Relaxed structures: Ti3Mo2Zn

The outermost plane of Ti on both faces of a (101) film of Ti3Mo2Zn was replaced by V, Zr or Nb. The film has 18 atoms in its cell. They relaxed, at the in-plane lattice that an earlier step gave it.

A (101) film of Ti3Mo2Zn, about 9 Å thick ({310} on the underlying cubic axes), relaxed in PBEsol:
18
Lattice="9.6283 0 0 0 3.1811 0 0 0 20.9717" pbc="T T F"
Ti 5.887 0 6.709
Mo 1.034 1.591 6.741
Zn 3.785 1.591 7.435
Ti 8.737 0 7.554
Ti 1.848 0 8.445
Mo 6.606 1.591 8.43
Ti 4.736 0 9.513
Mo 9.548 1.591 9.515
Ti 7.526 0 10.486
Zn 2.712 1.591 10.486
Ti 0.688 0 11.459
Mo 5.505 1.591 11.457
Ti 3.577 0 12.527
Mo 8.446 1.591 12.542
Ti 6.316 0 13.418
Zn 1.639 1.591 13.537
Mo 4.39 1.591 14.231
Ti 9.165 0 14.263

A (101) film of Ti3Mo2Zn, about 9 Å thick ({310} on the underlying cubic axes), with V for the outermost Ti, relaxed in PBEsol:
18
Lattice="9.6283 0 0 0 3.1811 0 0 0 20.5551" pbc="T T F"
Mo 1.035 1.591 6.519
V 5.842 0 6.728
Zn 3.798 1.591 7.205
Ti 8.746 0 7.331
Ti 1.854 0 8.226
Mo 6.618 1.591 8.251
Ti 4.701 0 9.329
Mo 9.55 1.591 9.293
Ti 7.526 0 10.278
Zn 2.712 1.591 10.278
Ti 0.723 0 11.226
Mo 5.503 1.591 11.262
Ti 3.571 0 12.329
Mo 8.434 1.591 12.305
Ti 6.307 0 13.224
Zn 1.626 1.591 13.35
V 9.21 0 13.827
Mo 4.389 1.591 14.036

A (101) film of Ti3Mo2Zn, about 9 Å thick ({310} on the underlying cubic axes), with Zr for the outermost Ti, relaxed in PBEsol:
18
Lattice="9.6283 0 0 0 3.1811 0 0 0 20.5551" pbc="T T F"
Zr 5.861 0 6.267
Mo 1.001 1.591 6.528
Zn 3.712 1.591 7.206
Ti 8.727 0 7.348
Mo 6.61 1.591 8.201
Ti 1.807 0 8.255
Ti 4.763 0 9.257
Mo 9.546 1.591 9.325
Ti 7.526 0 10.278
Zn 2.712 1.591 10.278
Mo 5.507 1.591 11.231
Ti 0.661 0 11.298
Ti 3.617 0 12.3
Mo 8.442 1.591 12.354
Ti 6.326 0 13.208
Zn 1.712 1.591 13.349
Mo 4.423 1.591 14.027
Zr 9.192 0 14.288

A (101) film of Ti3Mo2Zn, about 9 Å thick ({310} on the underlying cubic axes), with Nb for the outermost Ti, relaxed in PBEsol:
18
Lattice="9.6283 0 0 0 3.1811 0 0 0 20.5551" pbc="T T F"
Nb 5.846 0 6.52
Mo 1.022 1.591 6.506
Zn 3.734 1.591 7.166
Ti 8.747 0 7.324
Ti 1.832 0 8.233
Mo 6.636 1.591 8.25
Ti 4.721 0 9.291
Mo 9.556 1.591 9.302
Ti 7.526 0 10.278
Zn 2.712 1.591 10.278
Ti 0.703 0 11.264
Mo 5.496 1.591 11.253
Ti 3.592 0 12.322
Mo 8.416 1.591 12.305
Ti 6.305 0 13.231
Zn 1.691 1.591 13.389
Nb 9.206 0 14.035
Mo 4.403 1.591 14.049
